Computed properties of PdNi2 (Immm)

The starting structure is that of Ni (Fm-3m), with 1/3 of the Ni replaced by Pd in one ordered arrangement.

Method
We optimised the atoms and lattice with plane-wave PBE in Quantum ESPRESSO, keeping the symmetry. We then ran rSCAN (VASP) on the result. For comparison we relaxed it with the machine-learned potential MACE-MPA-0.

Computing times, on virtual CPUs of a shared server
Method | k-points | One run
PBE (Quantum ESPRESSO) | 13×13×13 | 2.7 min on 8 CPUs
rSCAN (VASP) | 13×13×13 | not given
MACE-MPA-0 | n/a | under 1 s on 1 CPU
One run is the wall time to compute the 3-atom cell from scratch, at fixed geometry with those k-points, plus any analysis of its bands, orbitals and charges, which differs between methods.

The Fermi velocity is from interpolated bands, which at times puts it 10 to 20% too low. The density of states is a broadened average over interpolated bands, and can be 20% or more from the value at the Fermi level itself. Bulk PdNi2 was computed with parallel spins. At its relaxed geometry under PBE, the lower of two antiparallel starts ends about 40 meV per magnetic atom higher, and no other order was tried. The k-mesh alone can make changes of about 3% in the density of states, so its trend here is hardly resolved.

Structure
data_PdNi2
_symmetry_space_group_name_H-M 'Immm'
_symmetry_Int_Tables_number 71
_cell_length_a 2.652
_cell_length_b 3.569
_cell_length_c 7.929
_cell_angle_alpha 90
_cell_angle_beta 90
_cell_angle_gamma 90
loop_
_atom_site_label
_atom_site_fract_x
_atom_site_fract_y
_atom_site_fract_z
Ni1 0 0 0.3262
Pd1 0 0 0

Stability
At 0 K, MACE-MPA-0 finds no imaginary vibration in a supercell of 48 atoms. In PBE it is unstable against its elements.

Properties
Property | PBE | MACE-MPA-0 | rSCAN
Formation energy (eV/atom) | 0.037 | 0.043 | n/a
Spin moment per atom (μB) | 0.60 | n/a | 0.63
Volume per atom (Å³) | 12.51 | 12.54 | n/a
Bulk modulus (GPa) | n/a | 182 | n/a
Density of states at E_F (states/eV per atom) | 1.68 | n/a | 1.34
Mean Fermi velocity (10⁵ m/s) | 2.4 | n/a | 2.7

It has no band gap in PBE, and the states at the Fermi level are mainly Ni d.